Relaxed structures: TaCr2

In TaCr2, a fraction x of the Ta atoms was replaced by Nb. Every composition used one cell of 12 atoms with 4 of these sites, and the atoms and the lattice relaxed.

TaCr2 (I41/amd), relaxed in MS-PBEl (VASP):
{"group": "I4_1/amd", "origin": 2, "cell": {"a": 4.848, "c": 6.878}, "sites": [["Cr", "8c", 0, 0, 0], ["Ta", "4b", 0, 0.25, 0.375]]}

Ta3NbCr8 (P-4m2), relaxed in MS-PBEl (VASP):
{"group": "P-4m2", "cell": {"a": 4.852, "c": 6.884}, "sites": [["Cr", "4j", 0, 0.2496, 0.1256], ["Cr", "4k", 0.2496, 0.5, 0.3756], ["Nb", "1b", 0.5, 0.5, 0], ["Ta", "1d", 0, 0, 0.5], ["Ta", "2g", 0, 0.5, 0.7495]]}

TaNbCr4 (I-4m2), relaxed in MS-PBEl (VASP):
{"group": "I-4m2", "cell": {"a": 4.855, "c": 6.89}, "sites": [["Cr", "8i", 0, 0.25, 0.875], ["Nb", "2c", 0, 0.5, 0.25], ["Ta", "2b", 0, 0, 0.5]]}

TaNb3Cr8 (P-4m2), relaxed in MS-PBEl (VASP):
{"group": "P-4m2", "cell": {"a": 4.859, "c": 6.896}, "sites": [["Cr", "4j", 0, 0.2496, 0.8744], ["Cr", "4k", 0.2496, 0.5, 0.6244], ["Nb", "1b", 0.5, 0.5, 0], ["Nb", "2g", 0, 0.5, 0.2505], ["Ta", "1d", 0, 0, 0.5]]}

NbCr2 (I41/amd), relaxed in MS-PBEl (VASP):
{"group": "I4_1/amd", "origin": 2, "cell": {"a": 4.863, "c": 6.902}, "sites": [["Cr", "8c", 0, 0, 0], ["Nb", "4b", 0, 0.25, 0.375]]}
